Crystal record: Sn2PbSi (C2)

Sn2PbSi was modelled from Sn2GeSi (C2; itself made from Si by substitution) by replacing Ge by Pb.

How was it computed?
The geometry is from PBEsol (our DFT code, 420 eV cutoff) under symmetry constraints. Values from the hybrid HSE06 (our DFT code) and the machine-learned potential PET-MAD-S 1.6 follow a separate relaxation.

Computing times, on virtual CPUs of a shared AMD EPYC server
Method | k-points | One run
PBEsol (our DFT code) | 7×7×6 | 2.2 min on 1 CPU
r2SCAN (our DFT code) | 7×7×6 | 2 min on 1 CPU
MS0 (VASP) | 7×7×6 | not given
HISS (our DFT code) | 6×6×5 | 2.6 min on 6 CPUs
HSE06 (our DFT code) | 6×6×5 | 2.5 min on 6 CPUs
HSE06 (VASP) | 6×6×6 | not given
PET-MAD-S 1.6 | n/a | under 1 s on 1 CPU
One run is the wall time to compute the 8-atom cell from scratch, at fixed geometry with those k-points, plus any analysis of its bands, orbitals and charges, which differs between methods. HSE06 (VASP) takes its exact exchange from every second k-point along each axis.

HSE06 tends to make a metal's bands too wide and its moments too large, so a GGA is often nearer to measurement. The density of states is a broadened average over interpolated bands, and can be 20% or more from the value at the Fermi level itself.

Where are the atoms?
The crystal is monoclinic (C2). Its primitive cell in JSON:
{"lattice_angstrom": [[4.4507, -4.5077, -0.0124], [4.4507, 4.5077, -0.0124], [-4.3962, 0.0, 6.3749]], "species": ["Si", "Si", "Pb", "Pb", "Sn", "Sn", "Sn", "Sn"], "fractional": [[0.4879, 0.6219, 0.3912], [0.3781, 0.5121, 0.6088], [0.611, 0.2682, 0.1402], [0.7318, 0.389, 0.8598], [0.1539, 0.7455, 0.1417], [0.2545, 0.8461, 0.8583], [0.8581, 0.9753, 0.6142], [0.0247, 0.1419, 0.3858]]}

What is known of its stability?
At 0 K, PBEsol finds no imaginary vibration at the zone centre. In PBEsol it is unstable against its elements.

What does the calculation predict?
Property | PBEsol | HSE06 | PET-MAD-S 1.6
Formation energy (eV/atom) | 0.193 | 0.190 | 0.171
Volume per atom (Å³) | 31.91 | 32.06 | 32.44
Bulk modulus (GPa) | 45 | 47 | 45
Density of states at E_F (states/eV per atom) | 0.09 | 0.02 | n/a
Shear modulus (GPa) | 22 | 28 | 22
Debye temperature from elasticity (K) | 197 | 224 | 200

It has no band gap in PBEsol, and the states at the Fermi level are mainly Sn p and Pb p. It has none in HSE06 either.